Computed properties of Sc4FeCu3 (Pmmm)

Sc4FeCu3 was built from Hf4FeCu3 (Pmmm) by replacing Hf by Sc.

Method
We optimised the atoms and lattice with plane-wave PBEsol in VASP, keeping the symmetry. We then ran r2SCAN (VASP) on the result. For comparison we relaxed it with the machine-learned potential MACE-MPA-0.

Computing times, on virtual CPUs of a shared Intel Xeon server
Method | k-points | One run
PBEsol (VASP) | 11×8×4 | not given
r2SCAN (VASP) | 11×8×4 | not given
MACE-MPA-0 | n/a | under 1 s on 1 CPU
PBEsol+DMFT (w2dynamics) | 12×8×4 | 5.6 min on 16 CPUs
One run is the wall time to compute the 8-atom cell from scratch, at fixed geometry with those k-points, plus any analysis of its bands, orbitals and charges, which differs between methods. DMFT's k-points and times are for primitive cells, which can have fewer atoms, and one run covers its bands and all the iterations of its loop.

The properties listed below are for a state with no moment on Fe. The density of states is a broadened average over interpolated bands, and can be 20% or more from the value at the Fermi level itself.

Properties
Method | Formation energy (eV/atom) | Volume per atom (Å³) | Bulk modulus (GPa) | Density of states at E_F (states/eV per atom)
PBEsol | −0.229 | 16.03 | n/a | 0.72
MACE-MPA-0 | −0.234 | 16.79 | 86 | n/a
r2SCAN | n/a | n/a | n/a | 0.60

It has no band gap in PBEsol. Dynamical mean-field theory (PBEsol+DMFT in w2dynamics; U = 6.6 eV and J = 0.82 eV on Fe d) describes the paramagnet at 600 K. Such results depend on U and J. The paramagnet is a Fermi liquid. It has a mass enhancement of 1.1 and no large unscreened d moment.

Stability
At 0 K, MACE-MPA-0 finds no imaginary vibration in a supercell of 64 atoms.

Structure
The crystal is orthorhombic (Pmmm). Its primitive cell in extended XYZ format, in Å:
8
Lattice="-3.1681 0 0 0 -4.5211 0 0 0 8.9537" pbc="T T T"
Fe -1.584 -2.261 0
Cu -1.584 -2.261 4.477
Cu -1.584 0 2.22
Cu -1.584 0 6.733
Sc 0 0 0
Sc 0 0 4.477
Sc 0 -2.261 2.107
Sc 0 -2.261 6.847